Relaxed structures: CdSnAs2

In CdSnAs2, one Cd atom in 7 was replaced by Al or Zn. All runs used one cell of 28 atoms, in which the atoms and the lattice relaxed.

CdSnAs2 (R-3m), relaxed in PBEsol (GPAW):
{"group": "R-3m", "cell": {"a": 3.983, "c": 19.388}, "sites": [["As", "6c", 0, 0, 0.2497], ["Cd", "3b", 0, 0, 0.5], ["Sn", "3a", 0, 0, 0]]}

Al substituting for Cd in CdSnAs2 (R-3m), 1 in 7, relaxed in PBEsol (GPAW):
{"group": "R-3", "cell": {"a": 10.523, "c": 19.247}, "sites": [["Al", "3a", 0, 0, 0], ["As", "6c", 0, 0, 0.253], ["As", "18f", 0.0448, 0.819, 0.9202], ["As", "18f", 0.0486, 0.8091, 0.4162], ["Cd", "18f", 0.0492, 0.809, 0.6659], ["Sn", "3b", 0, 0, 0.5], ["Sn", "18f", 0.0451, 0.8077, 0.1679]]}

Zn substituting for Cd in CdSnAs2 (R-3m), 1 in 7, relaxed in PBEsol (GPAW):
{"group": "R-3", "cell": {"a": 10.518, "c": 19.227}, "sites": [["As", "6c", 0, 0, 0.2527], ["As", "18f", 0.0431, 0.8172, 0.9193], ["As", "18f", 0.0484, 0.8091, 0.416], ["Cd", "18f", 0.0501, 0.8094, 0.6664], ["Sn", "3b", 0, 0, 0.5], ["Sn", "18f", 0.0432, 0.805, 0.1685], ["Zn", "3a", 0, 0, 0]]}
